Trigonal ScGe2InTe5 from first principles

ScGe2InTe5 was built from ScGe2SbTe5 (P3m1; itself made from Ge2Sb2Te5 by substitution) by replacing Sb by In.

We optimised the atoms and lattice with plane-wave rVV10 in our DFT code, keeping the symmetry.

Computing times, on virtual CPUs of a shared Intel Xeon (Granite Rapids) server
Method | k-points | One run
rVV10 (our DFT code) | 8×8×2 | 2 min on 1 CPU
LAK (VASP) | 8×8×2 | not given
One run is the wall time to compute the 9-atom cell from scratch, at fixed geometry with those k-points, plus any analysis of its bands, orbitals and charges, which differs between methods.

The density of states is a broadened average over interpolated bands, and can be 20% or more from the value at the Fermi level itself. The geometry comes from the rVV10 functional, which tends to make lattice constants too large, by up to about 3%.

data_ScGe2InTe5
_symmetry_space_group_name_H-M 'P3m1'
_symmetry_Int_Tables_number 156
_cell_length_a 4.278
_cell_length_b 4.278
_cell_length_c 17.205
_cell_angle_alpha 90
_cell_angle_beta 90
_cell_angle_gamma 120
loop_
_atom_site_label
_atom_site_fract_x
_atom_site_fract_y
_atom_site_fract_z
Sc1 0 0 0.3193
Ge1 0.3333 0.6667 0.1016
Ge2 0.6667 0.3333 0.8946
In1 0 0 0.6725
Te1 0 0 0.0056
Te2 0.6667 0.3333 0.2141
Te3 0.3333 0.6667 0.7995
Te4 0.3333 0.6667 0.4079
Te5 0.6667 0.3333 0.585

Property | rVV10
Formation energy (eV/atom) | −0.420
Volume per atom (Å³) | 30.31
Density of states at E_F (states/eV per atom) | 0.15

It has no band gap in rVV10.